Relaxed structures: Mg2AsBr

One point defect at a time was put into Mg2AsBr: Mg vacancy (3-fold site); As vacancy; Br vacancy. The perfect cell has 28 atoms. Its lattice was held, and the atoms relaxed.

A neutral Mg vacancy (3-fold site) in Mg2AsBr (R3m), 28-atom cell, spin-polarized, relaxed in PBEsol (VASP):
{"group": "R3", "cell": {"a": 11.582, "c": 20.5}, "sites": [["As", "3a", 0, 0, 0.4197], ["As", "9b", 0.0591, 0.2454, 0.0864], ["As", "9b", 0.1725, 0.7024, 0.4203], ["Br", "3a", 0, 0, 0.9097], ["Br", "9b", 0.05, 0.2434, 0.5754], ["Br", "9b", 0.1395, 0.7118, 0.911], ["Mg", "3a", 0, 0, 0.2986], ["Mg", "9b", 0.0485, 0.232, 0.9656], ["Mg", "9b", 0.0629, 0.2508, 0.4296], ["Mg", "9b", 0.144, 0.7276, 0.7642], ["Mg", "9b", 0.1478, 0.712, 0.3004]]}

A neutral As vacancy in Mg2AsBr (R3m), 28-atom cell, relaxed in PBEsol (VASP):
{"group": "R3", "cell": {"a": 11.582, "c": 20.5}, "sites": [["As", "9b", 0.0565, 0.2398, 0.6542], ["As", "9b", 0.1403, 0.7122, 0.9868], ["Br", "3a", 0, 0, 0.4793], ["Br", "9b", 0.0475, 0.2342, 0.1446], ["Br", "9b", 0.1423, 0.7178, 0.4804], ["Mg", "3a", 0, 0, 0.3334], ["Mg", "3a", 0, 0, 0.9143], ["Mg", "9b", 0.0501, 0.2518, 0.0061], ["Mg", "9b", 0.0531, 0.2405, 0.5331], ["Mg", "9b", 0.1363, 0.7162, 0.8657], ["Mg", "9b", 0.149, 0.7229, 0.3397]]}

A neutral Br vacancy in Mg2AsBr (R3m), 28-atom cell, spin-polarized, relaxed in PBEsol (VASP):
{"group": "R3", "cell": {"a": 11.582, "c": 20.5}, "sites": [["As", "3a", 0, 0, 0.7048], ["As", "9b", 0.0456, 0.2364, 0.3641], ["As", "9b", 0.1427, 0.7145, 0.7127], ["Br", "9b", 0.0432, 0.2297, 0.8643], ["Br", "9b", 0.1381, 0.7037, 0.1962], ["Mg", "3a", 0, 0, 0.0546], ["Mg", "3a", 0, 0, 0.5847], ["Mg", "9b", 0.0454, 0.2368, 0.7157], ["Mg", "9b", 0.0466, 0.2284, 0.2434], ["Mg", "9b", 0.143, 0.7119, 0.049], ["Mg", "9b", 0.146, 0.7133, 0.5912]]}
